Relaxed structures: InGaAlAs3

One point defect at a time was put into InGaAlAs3: Al-on-Ga antisite; As vacancy (next to 1 Al and 3 Ga). The perfect cell has 24 atoms. Its lattice was held, and the atoms relaxed.

A neutral Al-on-Ga antisite in InGaAlAs3 (P3m1), 24-atom cell, relaxed in PBEsol (VASP):
{"group": "P3m1", "cell": {"a": 8.218, "c": 10.076}, "sites": [["Al", "1a", 0, 0, 0.9947], ["Al", "1b", "1/3", "2/3", 0.6728], ["Al", "3d", 0.5002, 0.0004, 0.9945], ["As", "1a", 0, 0, 0.7503], ["As", "1b", "1/3", "2/3", 0.4306], ["As", "1c", "2/3", "1/3", 0.0708], ["As", "3d", 0.1667, 0.3334, 0.0701], ["As", "3d", 0.3332, 0.1666, 0.4306], ["As", "3d", 0.5, 0, 0.75], ["Ga", "3d", 0.3335, 0.1667, 0.673], ["In", "1c", "2/3", "1/3", 0.332], ["In", "3d", 0.1667, 0.3334, 0.3315]]}

A neutral As vacancy (next to 1 Al and 3 Ga) in InGaAlAs3 (P3m1), 24-atom cell, relaxed in PBEsol (VASP):
23
Lattice="8.2181 0 0 -4.109 7.1171 0 0 0 10.0758" pbc="T T T"
Al -2.106 3.672 0.007
Al 2.076 3.672 0.007
As -2.188 6.085 0.617
As 2.158 6.085 0.617
As -0.015 2.471 0.67
As 4.094 2.377 0.773
In -0.015 2.306 3.333
In -2.089 6.01 3.289
In 2.059 6.01 3.289
In 4.094 2.249 3.479
As -0.015 4.75 4.232
As 4.094 4.725 4.293
As 1.969 1.152 4.566
As 6.219 1.152 4.566
Ga 4.094 4.239 6.642
Ga -0.015 4.829 6.724
Ga 1.789 1.032 7.123
Ga 6.399 1.032 7.123
As 4.094 0.045 7.559
As -2.004 3.538 7.6
As 1.974 3.538 7.6
Al -0.015 0.264 9.508
Al -0.015 7.112 10.017
